TaPt2S3Te3 (Cm)

TaPt2S3Te3 was built from TaPt2S3Se3 (Cm; itself made from PtSe2 by substitution) by replacing Se by Te.

Our DFT code relaxed the cell in r2SCAN+D3(BJ), with our DFT code's soft PAW datasets, plane waves to 500 eV, Gaussian smearing of 0.1 eV. That geometry also served for the hybrid HISS (our DFT code). A copy was also relaxed with the hybrid HSE06+D3(BJ) (our DFT code) and rVV10 (our DFT code).

Computing times, on virtual CPUs of a shared AMD EPYC server
Method | k-points | One run
r2SCAN+D3(BJ) (our DFT code) | 9×9×4 | 4.4 min on 1 CPU
rVV10 (our DFT code) | 9×9×4 | 2.6 min on 1 CPU
r2SCAN+D3(BJ)+SOC (our DFT code) | 9×9×4 | 2.9 min on 4 CPUs
mBEEF (VASP) | 9×9×4 | not given
HISS (our DFT code) | 9×9×4 | 1.9 min on 12 CPUs
HSE06+D3(BJ) (our DFT code) | 9×9×4 | 2 min on 8 CPUs
One run is the wall time to compute the 9-atom cell from scratch, at fixed geometry with those k-points, plus any analysis of its bands, orbitals and charges, which differs between methods.

The formation energy's elemental references include the S8 molecule. HSE06+D3(BJ) (our DFT code): In tests on layered crystals, this functional made a layer's own lattice about 1% too small, and put the layers about 3% too close. HSE06+D3(BJ) tends to make a metal's bands too wide and its moments too large, so a GGA is often nearer to measurement. HISS tends to make a metal's bands too wide and its moments too large, so a GGA is often nearer to measurement. HISS is a doubly range-separated hybrid on PBE, with exact exchange only at middle range. The density of states is a broadened average over interpolated bands, and can be 20% or more from the value at the Fermi level itself.

The crystal is monoclinic (Cm). Its primitive cell in extended XYZ format, in Å:
9
Lattice="6.5971 -1.8404 -0.1998 6.5971 1.8404 -0.1998 -2.2238 0 8.5716" pbc="T T T"
S 7.524 0 5.327
S 3.182 0 3.014
S 2.815 0 7.801
Te 11.347 0 5.424
Te -0.409 0 2.542
Te 8.419 0 0.184
Ta 8.224 0 3.12
Pt 10.979 0 8.071
Pt 2.77 0 5.378

Property | Method and value
Formation energy (eV/atom) | r2SCAN+D3(BJ) gives −0.522, HSE06+D3(BJ) gives −0.536, rVV10 gives −0.449
Volume per atom (Å³) | r2SCAN+D3(BJ) gives 22.94, HSE06+D3(BJ) gives 21.04, rVV10 gives 23.83
Bulk modulus (GPa) | rVV10 gives 44
Density of states within 0.4 eV of E_F (states/eV per atom) | r2SCAN+D3(BJ) gives 0.42, HSE06+D3(BJ) gives 0.30, rVV10 gives 0.47, HISS gives 0.34
Shear modulus (GPa) | rVV10 gives 20

It has no band gap in r2SCAN+D3(BJ). It has none in HISS or HSE06+D3(BJ) either.

At 0 K, r2SCAN+D3(BJ) finds no imaginary vibration at the zone centre.